Relaxed structures: Sc3RuAg2

Films of Sc3RuAg2 with (110) faces were cut to different thicknesses. Each has the bulk's composition, and bare surfaces. Indices refer to the conventional cell of the ordered crystal (P4/mmm). The in-plane lattice was held at the bulk's, and all atoms relaxed.

The (110) surface of Sc3RuAg2 (P4/mmm), 4.6 Å film, relaxed in r2SCAN:
12
Lattice="10.4214 0 0 0 4.6341 0 0 0 15.2935" pbc="T T F"
Sc 0 2.317 6.482
Sc 3.737 2.317 6.487
Sc 6.684 2.317 6.487
Ag 1.838 0 6.707
Ru 5.211 0 6.683
Ag 8.583 0 6.707
Ag 1.838 2.317 8.587
Ru 5.211 2.317 8.611
Ag 8.583 2.317 8.587
Sc 0 0 8.811
Sc 3.737 0 8.806
Sc 6.684 0 8.806

The (110) surface of Sc3RuAg2 (P4/mmm), 4.6 Å film, relaxed in PBEsol:
12
Lattice="10.3355 0 0 0 4.5874 0 0 0 15.2935" pbc="T T F"
Sc 0 2.294 6.482
Sc 3.702 2.294 6.487
Sc 6.634 2.294 6.487
Ag 1.82 0 6.72
Ru 5.168 0 6.7
Ag 8.515 0 6.72
Ag 1.82 2.294 8.574
Ru 5.168 2.294 8.593
Ag 8.515 2.294 8.574
Sc 0 0 8.811
Sc 3.702 0 8.806
Sc 6.634 0 8.806

The (110) surface of Sc3RuAg2 (P4/mmm), 6.9 Å film, relaxed in r2SCAN:
18
Lattice="10.4214 0 0 0 4.6341 0 0 0 17.587" pbc="T T F"
Sc 0 2.317 6.48
Sc 3.711 2.317 6.493
Sc 6.71 2.317 6.493
Ag 1.831 0 6.639
Ag 8.59 0 6.639
Ru 5.211 0 6.662
Sc 0 0 8.794
Sc 3.706 0 8.794
Sc 6.715 0 8.794
Ag 1.835 2.317 8.794
Ru 5.211 2.317 8.794
Ag 8.587 2.317 8.794
Ag 1.831 0 10.948
Ru 5.211 0 10.925
Ag 8.59 0 10.948
Sc 0 2.317 11.107
Sc 3.711 2.317 11.094
Sc 6.71 2.317 11.094

The (110) surface of Sc3RuAg2 (P4/mmm), 6.9 Å film, relaxed in PBEsol:
18
Lattice="10.3355 0 0 0 4.5874 0 0 0 17.587" pbc="T T F"
Sc 0 2.294 6.491
Sc 3.679 2.294 6.505
Sc 6.657 2.294 6.505
Ag 1.814 0 6.659
Ru 5.168 0 6.686
Ag 8.521 0 6.659
Sc 0 0 8.794
Sc 3.67 0 8.794
Sc 6.666 0 8.794
Ag 1.813 2.294 8.794
Ru 5.168 2.294 8.794
Ag 8.522 2.294 8.794
Ag 1.814 0 10.928
Ru 5.168 0 10.901
Ag 8.521 0 10.928
Sc 0 2.294 11.096
Sc 3.679 2.294 11.082
Sc 6.657 2.294 11.082

The (110) surface of Sc3RuAg2 (P4/mmm), 9.2 Å film, relaxed in r2SCAN:
24
Lattice="10.4214 0 0 0 4.6341 0 0 0 19.8805" pbc="T T F"
Sc 0 2.317 6.408
Sc 3.712 2.317 6.482
Sc 6.709 2.317 6.482
Ag 1.834 0 6.614
Ag 8.587 0 6.614
Ru 5.211 0 6.688
Ag 1.804 2.317 8.706
Ag 8.618 2.317 8.706
Sc 0 0 8.771
Sc 3.684 0 8.804
Sc 6.737 0 8.804
Ru 5.211 2.317 8.788
Ru 5.211 0 11.092
Sc 0 2.317 11.109
Sc 3.684 2.317 11.076
Sc 6.737 2.317 11.076
Ag 1.804 0 11.175
Ag 8.618 0 11.175
Ru 5.211 2.317 13.192
Ag 1.834 2.317 13.267
Ag 8.587 2.317 13.267
Sc 3.712 0 13.398
Sc 6.709 0 13.398
Sc 0 0 13.472

The (110) surface of Sc3RuAg2 (P4/mmm), 9.2 Å film, relaxed in PBEsol:
24
Lattice="10.3355 0 0 0 4.5874 0 0 0 19.8805" pbc="T T F"
Sc 0 2.294 6.433
Sc 3.681 2.294 6.508
Sc 6.654 2.294 6.508
Ag 1.819 0 6.648
Ag 8.516 0 6.648
Ru 5.168 0 6.725
Ag 1.783 2.294 8.71
Ag 8.552 2.294 8.71
Sc 0 0 8.786
Sc 3.648 0 8.819
Sc 6.687 0 8.819
Ru 5.168 2.294 8.796
Ru 5.168 0 11.084
Sc 0 2.294 11.095
Sc 3.648 2.294 11.061
Sc 6.687 2.294 11.061
Ag 1.783 0 11.171
Ag 8.552 0 11.171
Ag 1.819 2.294 13.232
Ru 5.168 2.294 13.156
Ag 8.516 2.294 13.232
Sc 0 0 13.448
Sc 3.681 0 13.373
Sc 6.654 0 13.373
